Relaxed structures: CuS

The amount of Br in CuS was varied, by putting it in place of one S atom (4-fold site) in cells of 36 and 12 atoms. In each cell the atoms and the lattice relaxed.

CuS (P63/mmc), relaxed in revTPSS (VASP):
{"group": "P6_3/mmc", "cell": {"a": 3.779, "c": 16.255}, "sites": [["Cu", "2d", "1/3", "2/3", 0.75], ["Cu", "4f", "1/3", "2/3", 0.1079], ["S", "2c", "1/3", "2/3", 0.25], ["S", "4e", 0, 0, 0.0648]]}

CuS (P63/mmc), relaxed in PBE+D3 (CP2K):
{"group": "P6_3/mmc", "cell": {"a": 3.779, "c": 16.347}, "sites": [["Cu", "2d", "1/3", "2/3", 0.75], ["Cu", "4f", "1/3", "2/3", 0.1066], ["S", "2c", "1/3", "2/3", 0.25], ["S", "4e", 0, 0, 0.0648]]}

Br substituting for S (4-fold site) in CuS (P63/mmc), 5.56% Br, relaxed in r2SCAN (VASP):
{"group": "P31m", "cell": {"a": 6.564, "c": 16.451}, "sites": [["Br", "1a", 0, 0, 0.4273], ["Cu", "3c", 0, 0.3316, 0.7498], ["Cu", "3c", 0, 0.3343, 0.1049], ["Cu", "3c", 0, 0.377, 0.385], ["Cu", "3c", 0, 0.6648, 0.2485], ["Cu", "3c", 0, 0.6668, 0.8951], ["Cu", "3c", 0, 0.6706, 0.6109], ["S", "1a", 0, 0, 0.0639], ["S", "1a", 0, 0, 0.5795], ["S", "1a", 0, 0, 0.9365], ["S", "2b", "1/3", "2/3", 0.0634], ["S", "2b", "1/3", "2/3", 0.4382], ["S", "2b", "1/3", "2/3", 0.5669], ["S", "2b", "1/3", "2/3", 0.9361], ["S", "3c", 0, 0.3321, 0.247], ["S", "3c", 0, 0.6643, 0.7533]]}

Br substituting for S (4-fold site) in CuS (P63/mmc), 5.56% Br, relaxed in PBEsol (VASP):
{"group": "P31m", "cell": {"a": 6.492, "c": 16.367}, "sites": [["Br", "1a", 0, 0, 0.4249], ["Cu", "3c", 0, 0.3277, 0.7341], ["Cu", "3c", 0, 0.3341, 0.1051], ["Cu", "3c", 0, 0.3706, 0.3845], ["Cu", "3c", 0, 0.6639, 0.2579], ["Cu", "3c", 0, 0.666, 0.6133], ["Cu", "3c", 0, 0.6665, 0.896], ["S", "1a", 0, 0, 0.0646], ["S", "1a", 0, 0, 0.5857], ["S", "1a", 0, 0, 0.936], ["S", "2b", "1/3", "2/3", 0.0643], ["S", "2b", "1/3", "2/3", 0.4377], ["S", "2b", "1/3", "2/3", 0.5672], ["S", "2b", "1/3", "2/3", 0.9359], ["S", "3c", 0, 0.3314, 0.2454], ["S", "3c", 0, 0.6607, 0.7565]]}

Br substituting for S (4-fold site) in CuS (P63/mmc), 5.56% Br, relaxed in PBE+D3 (CP2K):
{"group": "P31m", "cell": {"a": 6.572, "c": 16.53}, "sites": [["Br", "1a", 0, 0, 0.423], ["Cu", "3c", 0, 0.3326, 0.7484], ["Cu", "3c", 0, 0.3336, 0.1045], ["Cu", "3c", 0, 0.3678, 0.3877], ["Cu", "3c", 0, 0.6657, 0.2465], ["Cu", "3c", 0, 0.6665, 0.8956], ["Cu", "3c", 0, 0.6672, 0.6105], ["S", "1a", 0, 0, 0.0642], ["S", "1a", 0, 0, 0.5844], ["S", "1a", 0, 0, 0.9356], ["S", "2b", "1/3", "2/3", 0.0639], ["S", "2b", "1/3", "2/3", 0.4376], ["S", "2b", "1/3", "2/3", 0.5671], ["S", "2b", "1/3", "2/3", 0.9355], ["S", "3c", 0, 0.3332, 0.2471], ["S", "3c", 0, 0.6645, 0.7546]]}

Br substituting for S (4-fold site) in CuS (P63/mmc), 16.7% Br, relaxed in r2SCAN (VASP):
12
Lattice="3.7188 0 0 -1.8594 3.2206 0 0 0 18.5579" pbc="T T T"
S 0 0 1.06
Cu 0 2.147 1.774
S 0 2.147 4.074
Cu 1.859 1.074 4.487
Cu 0 2.147 6.337
Br 0 0 7.505
S 0 0 11.406
Cu 1.859 1.074 12.033
Cu 0 2.147 13.827
S 1.859 1.074 14.538
Cu 1.859 1.074 16.783
S 0 0 17.523

Br substituting for S (4-fold site) in CuS (P63/mmc), 16.7% Br, relaxed in PBEsol (VASP):
12
Lattice="3.6756 0 0 -1.8378 3.1832 0 0 0 18.3422" pbc="T T T"
S 0 0 1.06
Cu 0 2.122 1.76
S 0 2.122 4.034
Cu 1.838 1.061 4.562
Cu 0 2.122 6.286
Br 0 0 7.464
S 0 0 11.234
Cu 1.838 1.061 11.917
Cu 0 2.122 13.53
S 1.838 1.061 14.343
Cu 1.838 1.061 16.565
S 0 0 17.299

Br substituting for S (4-fold site) in CuS (P63/mmc), 16.7% Br, relaxed in revTPSS (VASP):
12
Lattice="3.6898 0 0 -1.8449 3.1954 0 0 0 18.5954" pbc="T T T"
S 0 0 1.065
Cu 0 2.13 1.786
S 0 2.13 4.068
Cu 1.845 1.065 4.709
Cu 0 2.13 6.329
Br 0 0 7.547
S 0 0 11.423
Cu 1.845 1.065 12.131
Cu 0 2.13 13.634
S 1.845 1.065 14.55
Cu 1.845 1.065 16.779
S 0 0 17.551

Br substituting for S (4-fold site) in CuS (P63/mmc), 16.7% Br, relaxed in PBE+D3 (CP2K):
12
Lattice="3.7169 0 0 -1.8585 3.219 0 0 0 18.2988" pbc="T T T"
S 0 0 1.071
Cu 0 2.146 1.756
S 0 2.146 4.058
Cu 1.858 1.073 4.6
Cu 0 2.146 6.336
Br 0 0 7.557
S 0 0 11.062
Cu 1.858 1.073 11.763
Cu 0 2.146 13.541
S 1.858 1.073 14.274
Cu 1.858 1.073 16.529
S 0 0 17.245
